Relaxed structures: Bi2FeAlO6

Hydrostatic pressure was applied to Bi2FeAlO6. The atoms and the lattice relaxed at each pressure.

Bi2FeAlO6 (P4/mmm), at 1.5 GPa, spin-polarized, relaxed in PBEsol:
{"group": "P4/mmm", "cell": {"a": 3.749, "c": 7.571}, "sites": [["Al", "1b", 0, 0, 0.5], ["Bi", "2h", 0.5, 0.5, 0.251], ["Fe", "1a", 0, 0, 0], ["O", "2e", 0, 0.5, 0.5], ["O", "2f", 0, 0.5, 0], ["O", "2g", 0, 0, 0.2516]]}

Bi2FeAlO6 (P4/mmm), at 3 GPa, spin-polarized, relaxed in PBEsol:
{"group": "P4/mmm", "cell": {"a": 3.741, "c": 7.55}, "sites": [["Al", "1b", 0, 0, 0.5], ["Bi", "2h", 0.5, 0.5, 0.2509], ["Fe", "1a", 0, 0, 0], ["O", "2e", 0, 0.5, 0.5], ["O", "2f", 0, 0.5, 0], ["O", "2g", 0, 0, 0.2516]]}

Bi2FeAlO6 (P4/mmm), at 4.5 GPa, spin-polarized, relaxed in PBEsol:
{"group": "P4/mmm", "cell": {"a": 3.733, "c": 7.529}, "sites": [["Al", "1b", 0, 0, 0.5], ["Bi", "2h", 0.5, 0.5, 0.2509], ["Fe", "1a", 0, 0, 0], ["O", "2e", 0, 0.5, 0.5], ["O", "2f", 0, 0.5, 0], ["O", "2g", 0, 0, 0.2515]]}

Bi2FeAlO6 (P4/mmm), at 6 GPa, spin-polarized, relaxed in PBEsol:
{"group": "P4/mmm", "cell": {"a": 3.725, "c": 7.51}, "sites": [["Al", "1b", 0, 0, 0.5], ["Bi", "2h", 0.5, 0.5, 0.2508], ["Fe", "1a", 0, 0, 0], ["O", "2e", 0, 0.5, 0.5], ["O", "2f", 0, 0.5, 0], ["O", "2g", 0, 0, 0.2515]]}
